Relaxed structures: ZrTiGeSi3

Films of ZrTiGeSi3 with (100) faces were cut to different thicknesses. Each has the bulk's composition, and bare surfaces. Indices refer to the conventional cell of the ordered crystal (C2). The in-plane lattice was held at the bulk's, and all atoms relaxed.

ZrTiGeSi3 (C2), relaxed in LDA (GPAW):
{"group": "C2", "cell": {"a": 4.94, "b": 8.439, "c": 5.009, "beta": 119.47}, "sites": [["Ge", "2a", 0, 0.1638, 0], ["Si", "2a", 0, 0.8383, 0], ["Si", "2b", 0, 0.5886, 0.5], ["Si", "2b", 0, 0.9077, 0.5], ["Ti", "2b", 0, 0.2515, 0.5], ["Zr", "2a", 0, 0.5001, 0]]}

The (100) surface of ZrTiGeSi3 (C2), 4.3 Å film, relaxed in LDA (GPAW):
12
Lattice="5.0093 0 0 0 8.4386 0 0 0 15.1532" pbc="T T F"
Si 2.254 2.449 6.434
Si 4.056 4.02 6.381
Ge 1.095 5.653 6.448
Si 3.755 0.513 6.522
Zr 1.224 8.339 6.524
Ti 3.563 6.452 7.201
Ti 0.071 2.233 7.952
Zr 2.41 4.12 8.629
Si 4.888 4.732 8.632
Ge 2.538 1.434 8.706
Si 1.379 6.668 8.719
Si 4.587 8.239 8.773

The (100) surface of ZrTiGeSi3 (C2), 6.5 Å film, relaxed in LDA (GPAW):
18
Lattice="5.0093 0 0 0 8.4386 0 0 0 17.3065" pbc="T T F"
Ge 1.218 5.62 6.368
Zr 1.213 8.35 6.445
Si 3.745 0.592 6.629
Si 1.445 2.631 6.569
Ti 3.707 6.339 6.647
Si 4.274 3.757 6.734
Ge 2.422 1.368 8.653
Ti 4.927 2.076 8.653
Zr 2.422 4.244 8.653
Si 4.927 5.222 8.653
Si 2.422 7.088 8.653
Si 4.927 7.704 8.653
Si 0.57 3.757 10.573
Si 1.099 0.592 10.678
Si 3.399 2.631 10.737
Ti 1.138 6.339 10.66
Ge 3.626 5.62 10.938
Zr 3.632 8.35 10.861

The (100) surface of ZrTiGeSi3 (C2), 8.6 Å film, relaxed in LDA (GPAW):
24
Lattice="5.0093 0 0 0 8.4386 0 0 0 19.4597" pbc="T T F"
Ge 1.264 5.683 6.377
Si 1.5 2.577 6.488
Zr 1.2 8.356 6.491
Si 3.735 0.515 6.697
Si 4.485 3.847 6.723
Ti 3.74 6.33 6.725
Zr 2.454 4.193 8.492
Ge 2.442 1.37 8.618
Ti 4.929 2.099 8.609
Si 2.344 7.074 8.698
Si 4.892 7.674 8.716
Si 4.977 5.131 8.767
Si 1.079 0.912 10.693
Si 1.164 3.454 10.744
Si 3.712 2.855 10.762
Ge 3.614 5.589 10.841
Ti 1.127 6.318 10.85
Zr 3.602 8.413 10.968
Ti 2.316 2.111 12.735
Si 1.571 8.066 12.737
Si 2.321 4.734 12.762
Zr 4.856 4.137 12.968
Si 4.556 6.797 12.971
Ge 4.792 1.464 13.083
